Mo3Ru3Al5 (Cm)

The starting structure is that of Mo3Al8 (C2/m), with 3/8 of the Al replaced by Ru in one ordered arrangement.

Method
PBEsol: plane-wave DFT (VASP), gave the structure
PET-OMat-S: machine-learned potential, relaxed for itself
SCAN: meta-GGA DFT (VASP), at the PBEsol geometry

Computing times, on virtual CPUs of a shared server
Method | k-points | One run
PBEsol (VASP) | 9×9×4 | 4.6 min on 2 CPUs
SCAN (VASP) | 9×9×4 | 4.7 min on 8 CPUs
PET-OMat-S | n/a | under 1 s on 1 CPU
One run is the wall time to compute the 11-atom cell from scratch, at fixed geometry with those k-points, plus any analysis of its bands, orbitals and charges, which differs between methods.

The density of states is a broadened average over interpolated bands, and can be 20% or more from the value at the Fermi level itself.

Structure
The crystal is monoclinic (Cm). Its primitive cell in POSCAR format:
Mo3Ru3Al5
1.0
-3.2504 -3.5389 0.0003
-4.8051 -0.001 0.0003
2.4262 1.0661 -9.3826
Al Mo Ru
5 3 3
Direct
0.7003 0.7003 0.086
0.2586 0.2586 0.9021
0.4495 0.4495 0.1957
0.8431 0.8431 0.7251
0.1743 0.1743 0.2838
0.9699 0.9699 0.0155
0.9024 0.9024 0.3625
0.1021 0.1021 0.613
0.5788 0.5788 0.8135
0.6447 0.6447 0.4548
0.3764 0.3764 0.548

Stability
At 0 K, PET-OMat-S finds a vibration that is very soft or unstable.

Properties
Property | Method and value
Formation energy (eV/atom) | PBEsol gives −0.191, PET-OMat-S gives −0.196
Volume per atom (Å³) | PBEsol gives 14.50, PET-OMat-S gives 14.91
Bulk modulus (GPa) | PET-OMat-S gives 163
Density of states within 0.4 eV of E_F (states/eV per atom) | PBEsol gives 0.73, SCAN gives 0.66

It has no band gap in PBEsol, and the states at the Fermi level are mainly Ru d and Mo d.